Magnetic moments of MgMnZr2O6 (R3)

The starting structure is that of MgMnTi2O6 (R3), with Ti replaced by Zr.

Method
VASP relaxed the atoms and the lattice in PBE+U, with PBE PAW potentials (O, Mg, Mn_pv, Zr_sv), a 520 eV cutoff, Gaussian smearing of 0.05 eV, U = 3.9 eV on Mn d and 4×4×3 k-points along the computed cell's own vectors. r2SCAN was run once at that geometry, with no U, from the same starting spins. The spins are collinear and spin–orbit coupling is left out, so no moment has an orbital part. An atom's moment is the part within a sphere round it, so the atoms' moments needn't add up to the cell's. In a test, such moments on V to Ni lay typically 0.2 to 0.4 μB from measured ordered moments. In a test, a search of spin orders like the one below ended with antiparallel spins for three in four known antiferromagnets, and with parallel ones for seven in eight ferromagnets.

Computing times, on virtual CPUs of a shared Intel Xeon server
Method | k-points | Work | Runs | Total CPU time
PBE+U (VASP) | 4×4×3 | 1 cell of 20 atoms, relaxed | 7 | 1.7 h
r2SCAN (VASP) | 4×4×3 | 1 cell of 20 atoms, fixed geometry | 1 | 34 min
A total includes any relaxation, mostly from another method's geometry, and further runs for band edges, spin states, other properties or references, whose cells and meshes can differ.

The PBE+U formation energy is against the pure elements, each relaxed by the same method but with no U on Mn. It includes the fitted corrections of Wang et al. (2021) that the Materials Project uses: −0.687 eV for each O and −1.668 eV for each Mn. In a test on known compounds, such values lay typically 0.05 eV per atom from measured enthalpies, and over 0.18 in one case of ten. It doesn't show whether the crystal is stable against other compounds.

Structure
The crystal is trigonal (R3). Its 20-atom cell in POSCAR format:
MgMnZr2O6
1.0
2.7138 -4.7004 0
-2.7138 -1.5668 -4.8022
5.4275 3.1336 -4.8022
O Mg Mn Zr
12 2 2 4
Direct
0.3482 0.1476 0.594
0.8462 0.3419 0.3997
0.8057 0.9938 0.7479
0.6318 0.8519 0.4039
0.162 0.6457 0.61
0.2062 0.0139 0.2419
0.8482 0.6476 0.094
0.3462 0.8419 0.8997
0.3057 0.4938 0.2479
0.1318 0.3519 0.9039
0.662 0.1457 0.11
0.7062 0.5139 0.7419
0 0.2921 0.6461
0.5 0.7921 0.1461
0 0.7217 0.3608
0.5 0.2217 0.8608
0 0.291 0.1455
0 0.7168 0.8584
0.5 0.791 0.6455
0.5 0.2168 0.3584

Spin moments in μB, in the same order of atoms:
PBE+U: −0.01 0.02 −0.02 0.01 0.01 0.01 0.01 −0.02 0.02 −0.01 −0.01 −0.01 0.00 0.00 4.61 −4.61 −0.01 −0.01 0.01 0.01
r2SCAN: −0.02 0.02 −0.02 0.02 0.02 0.02 0.02 −0.02 0.02 −0.02 −0.02 −0.02 0.00 0.00 4.53 −4.53 −0.01 −0.01 0.01 0.01

Results
Net spin moment of the 20-atom cell: PBE+U gives 0.00 μB, r2SCAN gives 0.00 μB
Formation energy: PBE+U gives −3.322 eV/atom
Volume: PBE+U gives 12.25 Å³ per atom

In PBE+U the state given has antiparallel spins that cancel, and a gap at the computed k-points. Its spins started with sizes of 5 μB on Mn. The cell was doubled to hold this order. The crystal was first relaxed from a start with parallel spins, and two other patterns of signs were then tried at that geometry. The lower lay 3 meV per atom of Mn below the first state, so it was relaxed in its turn and is the one given. The first had parallel spins, with a net moment of 10.00 μB for this cell. So small a difference leaves the true order open. The relaxation kept the symmetry of the atoms and their starting spins. Any distortions of under 0.02 Å were then averaged out.